Relaxed structures from a DFT study of Sb on In's site in ZnInGaO4 (R3m)

They can include metastable forms and reference structures, such as a clean host or a free molecule. Learned potentials proposed many of the starting structures, and made any amorphous part.

A periodic cell (Ga9In8O36SbZn9), relaxed in DD-RSH-CAM:
63
Lattice="-4.966 -8.6013 0 4.966 -8.6013 0 -1.6553 -4.7785 8.5883" pbc="T T T"
Zn -0.023 -11.455 0.036
Zn -3.31 -5.756 0.026
Zn 0 -5.735 0.003
Zn -1.636 -2.857 0.026
O -0.013 -15.293 0.584
O -1.673 -12.433 0.591
O 1.658 -12.425 0.565
O -3.307 -9.559 0.573
O -0.001 -9.537 0.59
O 3.305 -9.545 0.584
O -1.648 -6.701 0.587
O 1.661 -6.693 0.574
O 0.013 -3.824 0.587
O 0.005 -17.204 2.513
Ga -0.001 -15.294 2.532
O -1.651 -14.338 2.542
O 1.655 -14.337 2.518
Ga -1.656 -12.426 2.539
Ga 1.656 -12.424 2.529
O -3.306 -11.461 2.546
O 0.002 -11.469 2.5
O 3.312 -11.466 2.519
Ga -3.311 -9.557 2.528
Ga 0.002 -9.555 2.539
Ga 3.313 -9.554 2.532
O -1.659 -8.609 2.545
O 1.66 -8.603 2.542
Ga -1.649 -6.693 2.537
Ga 1.657 -6.69 2.532
O 0.006 -5.737 2.505
Ga 0.006 -3.826 2.537
O -1.641 -18.154 4.497
O -3.322 -15.284 4.474
O 0.004 -15.303 4.496
O -4.968 -12.437 4.472
O -1.647 -12.42 4.485
O 1.655 -12.424 4.478
O 0.001 -9.566 4.485
O -3.33 -9.546 4.508
O -1.646 -6.682 4.471
In -1.673 -14.32 5.542
In 1.676 -14.319 5.545
In -3.304 -11.492 5.544
In 3.306 -11.493 5.545
In -1.631 -8.594 5.544
In 1.633 -8.592 5.542
In 0.003 -11.469 5.555
In -0.003 -5.733 5.551
Sb 0.006 -17.205 5.657
O -1.798 -16.164 6.642
O -3.316 -13.379 6.592
O 0.001 -13.379 6.59
O -4.961 -10.665 6.636
O -1.653 -10.513 6.595
O 1.656 -10.512 6.59
O -3.175 -7.572 6.636
O -0.003 -7.64 6.593
O -1.656 -4.777 6.597
Zn -3.312 -13.38 8.575
Zn -0.002 -13.379 8.579
Zn 1.654 -10.512 8.579
Zn -0.001 -7.645 8.575
Zn -1.656 -4.778 8.587

A periodic cell (Ga9In8O36SbZn9, charge +1, net moment 1 μB), relaxed in DD-RSH-CAM:
63
Lattice="-4.966 -8.6013 0 4.966 -8.6013 0 -1.6553 -4.7785 8.5883" pbc="T T T"
Zn -3.296 -5.715 0.022
Zn -1.664 -2.888 0.022
Zn 0.017 -11.477 0.054
O 0.008 -15.275 0.513
O -3.3 -9.563 0.529
O 3.301 -9.571 0.514
O -1.657 -12.43 0.565
O 1.67 -12.432 0.606
O 0.005 -9.552 0.565
O -1.659 -6.686 0.582
O 1.659 -6.692 0.569
O -0.005 -3.821 0.582
O -0.001 -17.201 2.424
Ga 0 -15.307 2.455
Ga -1.65 -12.424 2.522
Ga 1.654 -12.422 2.547
O 0.001 -11.468 2.501
Ga 0.004 -9.56 2.522
Ga -3.321 -9.55 2.457
Ga 3.326 -9.548 2.455
Ga -1.659 -6.696 2.545
Ga 1.668 -6.696 2.533
Ga 0.005 -3.814 2.545
O -1.627 -14.35 2.553
O 1.632 -14.353 2.559
O -3.305 -11.443 2.553
O 3.316 -11.437 2.559
O -1.674 -8.616 2.554
O 1.683 -8.616 2.553
O 0.005 -5.736 2.563
O -1.485 -18.06 4.515
O 0 -15.485 4.514
O -3.281 -15.307 4.512
O -4.963 -12.393 4.514
O -1.65 -12.422 4.472
O 1.656 -12.424 4.479
O 0.002 -9.561 4.472
O -3.478 -9.46 4.511
O -1.68 -6.706 4.514
In -1.659 -14.321 5.526
In 1.661 -14.324 5.529
In -3.295 -11.479 5.525
In -0.001 -11.466 5.528
In 3.304 -11.477 5.528
In -1.637 -8.608 5.525
In 1.642 -8.603 5.525
In 0.004 -5.734 5.548
Sb 0.001 -17.199 5.56
O 0 -13.407 6.547
O 1.681 -10.497 6.546
O -1.492 -16.34 6.575
O -3.302 -13.373 6.584
O -1.68 -10.497 6.563
O -4.959 -10.326 6.562
O -3.467 -7.742 6.563
O 0 -7.653 6.584
O -1.659 -4.774 6.575
Zn -3.302 -13.373 8.572
Zn -0.007 -13.376 8.551
Zn -1.657 -10.511 8.584
Zn 1.649 -10.507 8.551
Zn -0.001 -7.655 8.572
Zn -1.652 -4.78 8.557
